Relaxed structures: Al4P3As

Films of Al4P3As with (11-20) faces were cut to different thicknesses. Each has the bulk's composition, and bare surfaces. The in-plane lattice was held at the bulk's, and all atoms relaxed.

Al4P3As (P3m1), relaxed in HSE06 (VASP):
{"group": "P3m1", "cell": {"a": 3.897, "c": 12.797}, "sites": [["Al", "1b", "1/3", "2/3", 0.5018], ["Al", "1b", "1/3", "2/3", 0.9946], ["Al", "1c", "2/3", "1/3", 0.2555], ["Al", "1c", "2/3", "1/3", 0.7484], ["As", "1b", "1/3", "2/3", 0.1867], ["P", "1b", "1/3", "2/3", 0.6876], ["P", "1c", "2/3", "1/3", 0.4412], ["P", "1c", "2/3", "1/3", 0.9343]]}

The (11-20) surface of Al4P3As (P3m1), 3.9 Å film, relaxed in HSE06 (VASP):
16
Lattice="12.7969 0 0 0 6.7503 0 0 0 14.949" pbc="T T F"
As 10.511 1.123 6.204
P 4.12 1.065 6.378
P 0.937 5.658 6.378
P 7.305 5.662 6.378
Al 12.707 0.818 7.141
Al 6.269 0.803 7.168
Al 3.086 5.923 7.168
Al 9.453 5.95 7.168
Al 3.086 2.548 7.781
Al 9.453 2.575 7.781
Al 6.269 4.178 7.781
Al 12.707 4.193 7.808
P 0.937 2.282 8.571
P 7.305 2.287 8.571
P 4.12 4.44 8.571
As 10.511 4.498 8.745

The (11-20) surface of Al4P3As (P3m1), 3.9 Å film, relaxed in PBEsol (VASP):
16
Lattice="12.7995 0 0 0 6.7514 0 0 0 14.949" pbc="T T F"
As 10.515 1.124 6.18
P 4.122 1.065 6.356
P 0.938 5.657 6.356
P 7.308 5.662 6.357
Al 6.269 0.8 7.178
Al 12.707 0.814 7.153
Al 3.085 5.926 7.178
Al 9.454 5.956 7.18
Al 3.085 2.551 7.771
Al 9.454 2.581 7.769
Al 6.269 4.176 7.771
Al 12.707 4.19 7.796
P 0.938 2.282 8.593
P 7.308 2.286 8.592
P 4.122 4.441 8.593
As 10.515 4.5 8.769

The (11-20) surface of Al4P3As (P3m1), 3.9 Å film, relaxed in r2SCAN (VASP):
16
Lattice="12.8097 0 0 0 6.7502 0 0 0 14.949" pbc="T T F"
As 10.522 1.125 6.21
P 4.124 1.064 6.387
P 0.938 5.657 6.387
P 7.313 5.661 6.386
Al 12.719 0.818 7.137
Al 6.275 0.802 7.165
Al 3.088 5.922 7.165
Al 9.463 5.95 7.164
Al 3.088 2.547 7.784
Al 9.463 2.575 7.785
Al 6.275 4.178 7.784
Al 12.719 4.194 7.812
P 0.938 2.282 8.562
P 7.313 2.286 8.563
P 4.124 4.44 8.562
As 10.522 4.5 8.739

The (11-20) surface of Al4P3As (P3m1), 5.8 Å film, relaxed in HSE06 (VASP):
24
Lattice="12.7969 0 0 0 6.7503 0 0 0 16.898" pbc="T T F"
As 10.427 1.296 6.225
P 4.036 1.237 6.367
P 0.88 5.504 6.365
P 7.195 5.516 6.363
Al 9.402 5.973 6.828
Al 6.229 0.783 6.886
Al 12.688 0.772 6.866
Al 3.073 5.963 6.883
Al 9.687 2.149 8.449
P 0.905 2.231 8.449
Al 3.34 2.178 8.449
P 7.257 2.248 8.449
P 4.085 4.491 8.449
As 10.493 4.498 8.449
Al 0.215 4.555 8.449
Al 6.52 4.566 8.449
Al 6.229 0.783 10.012
Al 12.688 0.772 10.032
Al 3.073 5.963 10.015
Al 9.402 5.973 10.07
P 4.036 1.237 10.531
P 0.88 5.504 10.533
P 7.195 5.516 10.535
As 10.427 1.296 10.672

The (11-20) surface of Al4P3As (P3m1), 5.8 Å film, relaxed in PBEsol (VASP):
24
Lattice="12.7995 0 0 0 6.7514 0 0 0 16.898" pbc="T T F"
As 10.427 1.307 6.207
P 0.879 5.495 6.348
P 7.192 5.509 6.347
P 4.033 1.247 6.351
Al 9.399 5.984 6.844
Al 6.224 0.775 6.902
Al 12.684 0.762 6.881
Al 3.069 5.974 6.898
Al 9.695 2.129 8.449
P 0.913 2.237 8.449
Al 3.35 2.165 8.449
P 7.265 2.258 8.449
P 4.092 4.484 8.449
As 10.506 4.488 8.449
Al 0.231 4.568 8.449
Al 6.529 4.582 8.449
Al 6.224 0.775 9.996
Al 12.684 0.762 10.017
Al 3.069 5.974 10
Al 9.399 5.984 10.054
P 4.033 1.247 10.547
P 0.879 5.495 10.55
P 7.192 5.509 10.551
As 10.427 1.307 10.691

The (11-20) surface of Al4P3As (P3m1), 5.8 Å film, relaxed in r2SCAN (VASP):
24
Lattice="12.8097 0 0 0 6.7502 0 0 0 16.898" pbc="T T F"
As 10.439 1.29 6.228
P 4.042 1.231 6.373
P 0.883 5.51 6.371
P 7.204 5.521 6.368
Al 9.414 5.966 6.823
Al 6.237 0.788 6.882
Al 12.702 0.779 6.862
Al 3.077 5.958 6.88
Al 9.69 2.149 8.449
P 0.905 2.235 8.449
Al 3.338 2.18 8.449
P 7.262 2.251 8.449
P 4.088 4.488 8.449
As 10.503 4.494 8.449
Al 0.209 4.554 8.449
Al 6.521 4.565 8.449
Al 6.237 0.788 10.016
Al 12.702 0.779 10.036
Al 3.077 5.958 10.018
Al 9.414 5.966 10.075
P 4.042 1.231 10.525
P 0.883 5.51 10.527
P 7.204 5.521 10.53
As 10.439 1.29 10.67

The (11-20) surface of Al4P3As (P3m1), 7.8 Å film, relaxed in HSE06 (VASP):
32
Lattice="12.7969 0 0 0 6.7503 0 0 0 18.8469" pbc="T T F"
As 10.423 1.26 6.175
P 4.022 1.201 6.369
P 0.865 5.541 6.381
P 7.188 5.548 6.372
Al 9.374 6.001 6.925
Al 6.184 0.764 7
Al 12.638 0.764 6.975
Al 3.029 5.983 7.01
Al 9.634 2.199 8.299
Al 3.303 2.218 8.358
Al 0.16 4.518 8.368
Al 6.482 4.526 8.366
P 0.897 2.241 8.464
P 7.238 2.251 8.466
P 4.073 4.489 8.481
As 10.47 4.499 8.47
P 4.073 1.113 10.366
As 10.47 1.123 10.377
P 0.897 5.616 10.383
P 7.238 5.626 10.381
Al 0.16 1.143 10.479
Al 6.482 1.15 10.481
Al 3.303 5.593 10.489
Al 9.634 5.574 10.548
Al 3.029 2.608 11.837
Al 6.184 4.139 11.847
Al 9.374 2.626 11.922
Al 12.638 4.139 11.872
P 0.865 2.166 12.466
P 7.188 2.173 12.475
P 4.022 4.577 12.478
As 10.423 4.635 12.672

The (11-20) surface of Al4P3As (P3m1), 7.8 Å film, relaxed in PBEsol (VASP):
32
Lattice="12.7995 0 0 0 6.7514 0 0 0 18.8469" pbc="T T F"
As 10.422 1.268 6.151
P 4.018 1.209 6.351
P 0.861 5.535 6.367
P 7.186 5.542 6.358
Al 6.173 0.749 7.025
Al 12.627 0.75 7
Al 3.019 5.999 7.036
Al 9.367 6.019 6.951
Al 9.64 2.19 8.292
Al 3.312 2.212 8.357
Al 0.171 4.524 8.37
Al 6.49 4.533 8.366
P 0.906 2.245 8.465
P 7.243 2.256 8.468
P 4.08 4.485 8.485
As 10.48 4.494 8.476
P 4.08 1.109 10.362
As 10.48 1.118 10.371
P 0.906 5.621 10.382
P 7.243 5.632 10.379
Al 0.171 1.148 10.477
Al 6.49 1.157 10.481
Al 3.312 5.588 10.49
Al 9.64 5.566 10.555
Al 3.019 2.623 11.811
Al 6.173 4.125 11.822
Al 12.627 4.126 11.847
Al 9.367 2.644 11.896
P 0.861 2.159 12.48
P 7.186 2.167 12.489
P 4.018 4.584 12.496
As 10.422 4.644 12.696

The (11-20) surface of Al4P3As (P3m1), 7.8 Å film, relaxed in r2SCAN (VASP):
32
Lattice="12.8097 0 0 0 6.7502 0 0 0 18.8469" pbc="T T F"
As 10.435 1.258 6.178
P 4.029 1.199 6.375
P 0.868 5.544 6.387
P 7.198 5.551 6.378
Al 9.388 5.994 6.912
Al 6.195 0.77 6.988
Al 12.657 0.77 6.962
Al 3.037 5.977 6.997
Al 9.639 2.2 8.301
Al 3.301 2.219 8.359
Al 0.154 4.516 8.368
Al 6.482 4.524 8.367
P 0.895 2.241 8.461
P 7.243 2.251 8.463
P 4.074 4.488 8.478
As 10.478 4.498 8.465
P 4.074 1.113 10.369
As 10.478 1.123 10.382
P 0.895 5.616 10.386
P 7.243 5.626 10.384
Al 0.154 1.141 10.478
Al 6.482 1.149 10.48
Al 3.301 5.594 10.488
Al 9.639 5.575 10.546
Al 3.037 2.602 11.85
Al 9.388 2.619 11.935
Al 6.195 4.146 11.859
Al 12.657 4.146 11.885
P 0.868 2.169 12.46
P 7.198 2.176 12.469
P 4.029 4.574 12.472
As 10.435 4.633 12.669

The (11-20) surface of Al4P3As (P3m1), 9.7 Å film, relaxed in HSE06 (VASP):
40
Lattice="12.7969 0 0 0 6.7503 0 0 0 20.7959" pbc="T T F"
As 10.407 1.275 6.184
P 4.001 1.215 6.394
P 0.849 5.535 6.395
P 7.162 5.544 6.384
Al 9.356 6.004 6.882
Al 6.166 0.765 6.991
Al 12.623 0.762 6.963
Al 3.013 5.987 6.997
Al 9.622 2.195 8.325
Al 3.286 2.214 8.4
P 0.885 2.251 8.446
P 7.229 2.263 8.445
Al 0.148 4.524 8.397
Al 6.463 4.531 8.395
As 10.464 4.488 8.396
P 4.063 4.478 8.452
Al 0.128 1.119 10.398
P 4.054 1.133 10.398
Al 6.454 1.131 10.398
As 10.447 1.141 10.398
P 0.892 5.603 10.398
Al 3.288 5.613 10.398
P 7.208 5.61 10.398
Al 9.594 5.6 10.398
P 4.063 4.478 12.344
Al 3.286 2.214 12.396
P 0.885 2.251 12.35
P 7.229 2.263 12.351
Al 0.148 4.524 12.399
Al 6.463 4.531 12.401
As 10.464 4.488 12.4
Al 9.622 2.195 12.471
Al 6.166 0.765 13.805
Al 12.623 0.762 13.833
Al 3.013 5.987 13.799
Al 9.356 6.004 13.914
P 4.001 1.215 14.402
P 0.849 5.535 14.401
P 7.162 5.544 14.412
As 10.407 1.275 14.612

The (11-20) surface of Al4P3As (P3m1), 9.7 Å film, relaxed in PBEsol (VASP):
40
Lattice="12.7995 0 0 0 6.7514 0 0 0 20.7959" pbc="T T F"
As 10.405 1.287 6.164
P 3.996 1.224 6.379
P 0.843 5.527 6.381
P 7.158 5.536 6.371
Al 9.347 6.023 6.905
Al 6.153 0.749 7.017
Al 12.609 0.746 6.988
Al 3.001 6.004 7.022
Al 9.628 2.187 8.321
Al 3.293 2.208 8.4
P 0.891 2.254 8.444
P 7.234 2.268 8.444
Al 0.159 4.529 8.398
P 4.069 4.474 8.45
Al 6.47 4.538 8.394
As 10.474 4.484 8.392
Al 0.139 1.122 10.398
P 4.061 1.131 10.398
Al 6.462 1.136 10.398
As 10.457 1.138 10.398
P 0.902 5.607 10.398
Al 3.299 5.609 10.398
P 7.211 5.614 10.398
Al 9.599 5.595 10.398
P 4.069 4.474 12.346
Al 3.293 2.208 12.395
P 0.891 2.254 12.352
P 7.234 2.268 12.352
Al 0.159 4.529 12.398
Al 6.47 4.538 12.402
As 10.474 4.484 12.404
Al 9.628 2.187 12.475
Al 6.153 0.749 13.779
Al 12.609 0.746 13.807
Al 3.001 6.004 13.774
Al 9.347 6.023 13.891
P 3.996 1.224 14.417
P 0.843 5.527 14.415
P 7.158 5.536 14.425
As 10.405 1.287 14.632

The (11-20) surface of Al4P3As (P3m1), 9.7 Å film, relaxed in r2SCAN (VASP):
40
Lattice="12.8097 0 0 0 6.7502 0 0 0 20.7959" pbc="T T F"
As 10.42 1.272 6.186
P 4.01 1.211 6.398
P 0.854 5.538 6.399
P 7.174 5.547 6.388
Al 9.371 5.998 6.872
Al 6.178 0.77 6.981
Al 12.641 0.767 6.952
Al 3.022 5.981 6.986
Al 9.629 2.196 8.325
Al 3.285 2.215 8.399
P 0.884 2.251 8.444
P 7.235 2.263 8.443
Al 0.143 4.522 8.395
Al 6.466 4.53 8.394
As 10.473 4.487 8.394
P 4.065 4.477 8.451
Al 0.123 1.119 10.398
P 4.056 1.134 10.398
Al 6.456 1.131 10.398
As 10.456 1.141 10.398
P 0.889 5.602 10.398
Al 3.285 5.613 10.398
P 7.213 5.609 10.398
Al 9.6 5.6 10.398
P 4.065 4.477 12.345
Al 3.285 2.215 12.397
P 0.884 2.251 12.352
P 7.235 2.263 12.353
Al 0.143 4.522 12.401
Al 6.466 4.53 12.402
As 10.473 4.487 12.402
Al 9.629 2.196 12.471
Al 6.178 0.77 13.815
Al 12.641 0.767 13.844
Al 3.022 5.981 13.81
Al 9.371 5.998 13.924
P 4.01 1.211 14.398
P 0.854 5.538 14.397
P 7.174 5.547 14.407
As 10.42 1.272 14.61
